Relaxed structures: Ru5Si3

In Ru5Si3, one Si atom in 12 (8-fold site) was replaced by Ge or Sb. All runs used one cell of 32 atoms, in which the atoms and the lattice relaxed.

Ru5Si3 (Pbam), relaxed in r2SCAN:
{"group": "Pbam", "cell": {"a": 5.231, "b": 9.783, "c": 4.02}, "sites": [["Ru", "2a", 0, 0, 0], ["Ru", "4g", 0.1578, 0.273, 0], ["Ru", "4h", 0.1656, 0.6094, 0.5], ["Si", "2c", 0, 0.5, 0], ["Si", "4h", 0.1309, 0.8639, 0.5]]}

Ge substituting for Si (8-fold site) in Ru5Si3 (Pbam), 1 in 12, relaxed in r2SCAN:
{"group": "C2/m", "cell": {"a": 10.504, "b": 8.045, "c": 9.804, "beta": 90.12}, "sites": [["Ge", "2c", 0, 0, 0.5], ["Ru", "2a", 0, 0, 0], ["Ru", "2b", 0, 0.5, 0], ["Ru", "4i", 0.0791, 0.5, 0.2726], ["Ru", "4i", 0.0799, 0, 0.2701], ["Ru", "4i", 0.1708, 0.5, 0.774], ["Ru", "4i", 0.171, 0, 0.774], ["Ru", "4i", 0.2477, 0.5, 0.4999], ["Ru", "8j", 0.0834, 0.2523, 0.6107], ["Ru", "8j", 0.1672, 0.2503, 0.1085], ["Si", "2d", 0, 0.5, 0.5], ["Si", "4i", 0.2496, 0, 0.0001], ["Si", "8j", 0.064, 0.2501, 0.8632], ["Si", "8j", 0.1866, 0.2504, 0.3615]]}

Ge substituting for Si (8-fold site) in Ru5Si3 (Pbam), 1 in 12, relaxed in PBEsol:
{"group": "C2/m", "cell": {"a": 10.442, "b": 8.033, "c": 9.789, "beta": 90.12}, "sites": [["Ge", "2c", 0, 0, 0.5], ["Ru", "2a", 0, 0, 0], ["Ru", "2b", 0, 0.5, 0], ["Ru", "4i", 0.0784, 0.5, 0.2721], ["Ru", "4i", 0.0791, 0, 0.2696], ["Ru", "4i", 0.1715, 0.5, 0.7734], ["Ru", "4i", 0.1717, 0, 0.7733], ["Ru", "4i", 0.2477, 0.5, 0.4999], ["Ru", "8j", 0.0837, 0.2523, 0.6109], ["Ru", "8j", 0.1669, 0.2503, 0.1088], ["Si", "2d", 0, 0.5, 0.5], ["Si", "4i", 0.2497, 0, 0.0001], ["Si", "8j", 0.066, 0.2501, 0.8636], ["Si", "8j", 0.1845, 0.2503, 0.3622]]}

Sb substituting for Si (8-fold site) in Ru5Si3 (Pbam), 1 in 12, relaxed in r2SCAN:
{"group": "C2/m", "cell": {"a": 10.582, "b": 8.07, "c": 9.88, "beta": 90.33}, "sites": [["Ru", "2a", 0, 0, 0], ["Ru", "2b", 0, 0.5, 0], ["Ru", "4i", 0.0802, 0.5, 0.2719], ["Ru", "4i", 0.0828, 0, 0.2634], ["Ru", "4i", 0.1702, 0.5, 0.7784], ["Ru", "4i", 0.1703, 0, 0.7757], ["Ru", "4i", 0.2454, 0.5, 0.5008], ["Ru", "8j", 0.0838, 0.2585, 0.6152], ["Ru", "8j", 0.1673, 0.2514, 0.1062], ["Sb", "2c", 0, 0, 0.5], ["Si", "2d", 0, 0.5, 0.5], ["Si", "4i", 0.2474, 0, 0.9996], ["Si", "8j", 0.0613, 0.2504, 0.8633], ["Si", "8j", 0.191, 0.2517, 0.3558]]}

Sb substituting for Si (8-fold site) in Ru5Si3 (Pbam), 1 in 12, relaxed in PBEsol:
{"group": "C2/m", "cell": {"a": 10.508, "b": 8.065, "c": 9.855, "beta": 90.3}, "sites": [["Ru", "2a", 0, 0, 0], ["Ru", "2b", 0, 0.5, 0], ["Ru", "4i", 0.0793, 0.5, 0.2713], ["Ru", "4i", 0.0819, 0, 0.2629], ["Ru", "4i", 0.1709, 0.5, 0.7772], ["Ru", "4i", 0.1711, 0, 0.7749], ["Ru", "4i", 0.2451, 0.5, 0.5007], ["Ru", "8j", 0.0845, 0.2583, 0.6149], ["Ru", "8j", 0.1669, 0.2512, 0.1068], ["Sb", "2c", 0, 0, 0.5], ["Si", "2d", 0, 0.5, 0.5], ["Si", "4i", 0.248, 0, 0.9996], ["Si", "8j", 0.0641, 0.2502, 0.8642], ["Si", "8j", 0.1878, 0.2517, 0.3577]]}
